Computed properties of NbCoSi (Imma)

This crystal was modelled from NbNiSi (Pnma) by relaxing it anew from a structure of space group Imma, then replacing Ni by Co.

We optimised the atoms and lattice with plane-wave r2SCAN in VASP, keeping the symmetry. We then ran RPA@r2SCAN (VASP) on the result. For comparison we relaxed it with PBEsol (VASP) and the machine-learned potential MACE-MPA-0.

Computing times, on virtual CPUs of a shared Intel Xeon server
Method | k-points | One run
r2SCAN (VASP) | 11×11×11 | not given
r2SCAN (GPAW) | 11×11×11 | 4.3 min on 8 CPUs
PBEsol (VASP) | 11×11×11 | not given
RPA@r2SCAN (VASP) | n/a | not given
MACE-MPA-0 | n/a | under 1 s on 1 CPU
One run is the wall time to compute the 6-atom cell from scratch, at fixed geometry with those k-points, plus any analysis of its bands, orbitals and charges, which differs between methods. The RPA's time for a cell covers about twenty starts of its program, on the primitive cell and several k-meshes, which count as one run.

The properties listed below are for a state with no moment on Co. The RPA's numerical error is about 5 meV per atom in a crystal with a clear gap and 15 in one without, or at times three times that, so it doesn't resolve smaller differences. Its formation energies count from magnetic elements whose own energies can be 0.1 to 0.2 eV per atom off. The density of states is a broadened average over interpolated bands, and can be 20% or more from the value at the Fermi level itself.

The crystal is orthorhombic (Imma). Its primitive cell in POSCAR format:
NbCoSi
1.0
-2.405 2.4181 3.3005
2.405 -2.4181 3.3005
2.405 2.4181 -3.3005
Si Co Nb
2 2 2
Direct
0.5 0 0.5
0 0 0
0 0.5 0
0 0 0.5
0.3752 0.6252 0.75
0.6248 0.3748 0.25

At 0 K, MACE-MPA-0 finds no imaginary vibration in a supercell of 48 atoms.

Property | Method and value
Formation energy (eV/atom) | r2SCAN gives −0.607, PBEsol gives −0.726, RPA@r2SCAN gives −0.579, MACE-MPA-0 gives −0.601
Volume per atom (Å³) | r2SCAN gives 12.80, PBEsol gives 12.66, MACE-MPA-0 gives 13.02
Bulk modulus (GPa) | MACE-MPA-0 gives 270
Density of states at E_F (states/eV per atom) | r2SCAN gives 0.67, PBEsol gives 0.76

It has no band gap in r2SCAN, and the states at the Fermi level are mainly Co d and Nb d.